Relaxed structures: Cs2NF

The outermost plane of Cs on both faces of a (100) film of Cs2NF was replaced by Na, K or Rb. The film has 16 atoms in its cell. They relaxed, at the in-plane lattice that an earlier step gave it.

A (100) film of Cs2NF, about 7 Å thick (on the ordered crystal's own axes), relaxed in PBEsol:
16
Lattice="7.4787 0 0 0 7.3303 0 0 0 18.5522" pbc="T T F"
N 3.739 4.951 6.636
F 0 5.619 6.716
Cs 1.87 3.615 6.755
Cs 5.609 3.615 6.755
N 0 2.321 7.192
Cs 1.838 7.207 7.993
Cs 5.64 7.207 7.993
F 3.739 2.118 8.462
F 0 5.783 10.09
Cs 1.901 3.541 10.559
Cs 5.578 3.541 10.559
N 3.739 5.986 11.36
F 3.739 1.954 11.836
Cs 1.87 7.28 11.797
Cs 5.609 7.28 11.797
N 0 1.286 11.916

A (100) film of Cs2NF, about 7 Å thick (on the ordered crystal's own axes), with Na for the outermost Cs, relaxed in PBEsol:
16
Lattice="7.4787 0 0 0 7.3303 0 0 0 18.2813" pbc="T T F"
F 3.739 2.31 6.887
F 0 5.018 6.887
Na 1.868 3.664 7.309
Na 5.611 3.664 7.309
Cs 1.87 0 7.434
Cs 5.609 0 7.434
N 0 2.088 8.578
N 3.739 5.247 8.58
N 0 1.582 9.701
N 3.739 5.753 9.703
Cs 1.87 3.665 10.847
Cs 5.609 3.665 10.847
Na 1.871 7.329 10.972
Na 5.607 7.329 10.972
F 3.739 1.353 11.394
F 0 5.975 11.395

A (100) film of Cs2NF, about 7 Å thick (on the ordered crystal's own axes), with K for the outermost Cs, relaxed in PBEsol:
16
Lattice="7.4787 0 0 0 7.3303 0 0 0 18.2813" pbc="T T F"
F 3.739 2.006 6.531
F 0 5.328 6.539
K 1.87 3.664 7.012
K 5.608 3.664 7.012
Cs 1.869 0 7.388
Cs 5.609 0 7.388
N 0 2.174 8.628
N 3.739 5.154 8.632
N 0 1.489 9.649
N 3.739 5.84 9.654
Cs 1.87 3.665 10.894
Cs 5.609 3.665 10.894
K 1.869 -0.001 11.269
K 5.61 -0.001 11.269
F 3.739 1.663 11.742
F 0 5.672 11.751
